Ti2CuAl (Amm2)

Ti2CuAl was derived from Sc2CuAl (Amm2) by replacing Sc by Ti.

Method
Structure relaxed by r2SCAN in a DFT program. Relaxed separately: the hybrid HSE06.

Computing times, on virtual CPUs of a shared Intel Xeon server
Method | k-points | One run
r2SCAN | 9×12×12 | 2.5 min on 1 CPU
r2SCAN+SOC | 9×12×12 | 2.9 min on 2 CPUs
HSE06 | 7×10×10 | 2.4 min on 4 CPUs
One run is the wall time to compute the 4-atom cell from scratch, at fixed geometry with those k-points, plus any analysis of its bands, orbitals and charges, which differs between methods.

The plasma energy is the unscreened one, from the bands' slopes on the Fermi surface, which was sampled on a fine grid of its own, and not on the k-mesh. It is not the plasmon's energy, which is shifted by transitions between bands. Among metals that have been measured, Drude fits to optical data mostly come within 10% of such values for simple and noble metals. They are up to about 40% lower for transition metals and their compounds, and lower still for strongly correlated ones. The mean over directions is a root mean square. The product ρλ of resistivity and mean free path follows from the Fermi surface alone, which was sampled on a fine grid of its own, and not on the k-mesh. It assumes one mean free path λ for all electrons, and gives neither ρ nor λ by itself. The smaller it is, the less resistivity a thin film's or wire's surfaces add. As a guide to real films it is rough: among metals that have been measured, fits to resistivity against thickness match it for some, and are larger for most, at times tenfold. The mean over directions is a harmonic one. HSE06 tends to make a metal's bands too wide and its moments too large, so a GGA is often nearer to measurement.

Structure
data_Ti2CuAl
_symmetry_space_group_name_H-M 'Amm2'
_symmetry_Int_Tables_number 38
_cell_length_a 3.994
_cell_length_b 2.992
_cell_length_c 10.366
_cell_angle_alpha 90
_cell_angle_beta 90
_cell_angle_gamma 90
loop_
_atom_site_label
_atom_site_fract_x
_atom_site_fract_y
_atom_site_fract_z
Al1 0.5 0 0.5917
Ti1 0 0 0.9827
Ti2 0.5 0 0.3272
Cu1 0 0 0.7273

Properties
Formation energy (eV/atom): r2SCAN gives −0.218, HSE06 gives −0.183
Volume per atom (Å³): r2SCAN gives 15.48, HSE06 gives 15.54
Drude plasma energy (mean over directions), in eV: r2SCAN gives 3.44
Resistivity times mean free path, ρλ (mean over directions), in 10⁻¹⁶ Ω m²: r2SCAN gives 11.9

It has no band gap in r2SCAN, and the states at the Fermi level are mainly Ti d. It has none in HSE06 either.

Stability
At 0 K, PBEsol in a DFT program finds an imaginary vibration in a supercell of 192 atoms, which may only come from too few k-points, though HSE06 finds no imaginary vibration at the zone centre.